Relaxed structures: TaTiN2

The amount of Bi in TaTiN2 was varied, by putting it in place of one Ta atom (3-fold site) in cells of 36 and 24 atoms. In each cell the atoms and the lattice relaxed.

Bi substituting for Ta (3-fold site) in TaTiN2 (P-6), 11.1% Bi, relaxed in PBEsol (VASP):
{"group": "R3", "cell": {"a": 8.953, "c": 16.949}, "sites": [["Bi", "3a", 0, 0, 0.749], ["N", "9b", 0.0299, 0.5144, 0.4164], ["N", "9b", 0.0661, 0.5318, 0.7494], ["N", "9b", 0.0682, 0.5338, 0.0828], ["N", "9b", 0.0711, 0.5353, 0.2515], ["N", "9b", 0.0713, 0.5355, 0.9181], ["N", "9b", 0.072, 0.5358, 0.5814], ["Ta", "3a", 0, 0, 0.0827], ["Ta", "3a", 0, 0, 0.2526], ["Ta", "3a", 0, 0, 0.4177], ["Ta", "3a", 0, 0, 0.5787], ["Ta", "3a", 0, 0, 0.9196], ["Ta", "9b", 0.0061, 0.6711, 0.1665], ["Ti", "9b", 0.0011, 0.3382, 0.6672], ["Ti", "9b", 0.0015, 0.6625, 0.6671], ["Ti", "9b", 0.0063, 0.3348, 0.1662]]}

Bi substituting for Ta (3-fold site) in TaTiN2 (P-6), 16.7% Bi, relaxed in PBEsol (VASP):
24
Lattice="-2.5981 4.5 0 -2.5981 -4.5 0 0 0 11.2844" pbc="T T T"
N -3.62 -2.725 1.411
N -1.026 -1.772 1.411
N -3.148 -0.003 1.411
Ta 0 0 1.368
Ti -2.598 -1.5 2.804
Ta -2.598 1.5 2.802
Bi 0 0 4.236
N -3.805 -2.395 4.256
N -1.219 -2.097 4.256
N -2.77 -0.007 4.256
Ti -2.598 -1.5 5.618
Ti -2.598 1.5 5.627
N -3.163 0.002 7.029
N -1.018 1.76 7.029
N -3.613 2.739 7.029
Ta 0 0 7.151
Ti -2.598 -1.5 8.475
Ta -2.598 1.5 8.47
N -3.616 -2.73 9.88
N -1.024 -1.767 9.88
N -3.154 -0.004 9.88
Ta 0 0 9.874
Ti -2.598 -1.5 11.272
Ti -2.598 1.5 11.273
